Relaxed structures: FeRh2Al3

Films of FeRh2Al3 with (110) faces were cut to different thicknesses. Each has the bulk's composition, and bare surfaces. The in-plane lattice was held at the bulk's, and all atoms relaxed.

The (110) surface of FeRh2Al3 (P4/mmm), 4.1 Å film, spin-polarized, relaxed in PBEsol:
12
Lattice="8.8027 0 0 0 4.1347 0 0 0 15.0673" pbc="T T F"
Al 1.572 0 6.338
Al 7.231 0 6.338
Al 4.401 0 6.428
Rh 2.905 2.067 6.532
Rh 5.897 2.067 6.532
Fe 0 2.067 6.855
Fe 0 0 8.213
Rh 2.905 0 8.536
Rh 5.897 0 8.536
Al 4.401 2.067 8.639
Al 1.572 2.067 8.729
Al 7.231 2.067 8.729

The (110) surface of FeRh2Al3 (P4/mmm), 6.2 Å film, spin-polarized, relaxed in PBEsol:
18
Lattice="8.8027 0 0 0 4.1347 0 0 0 17.1347" pbc="T T F"
Al 1.45 0 6.394
Al 4.401 0 6.352
Al 7.352 0 6.394
Rh 2.907 2.067 6.519
Rh 5.896 2.067 6.519
Fe 0 2.067 6.786
Fe 0 0 8.567
Rh 2.944 0 8.567
Rh 5.859 0 8.567
Al 1.58 2.067 8.567
Al 4.401 2.067 8.567
Al 7.223 2.067 8.567
Fe 0 2.067 10.349
Rh 2.907 2.067 10.616
Rh 5.896 2.067 10.616
Al 1.45 0 10.741
Al 7.352 0 10.741
Al 4.401 0 10.783
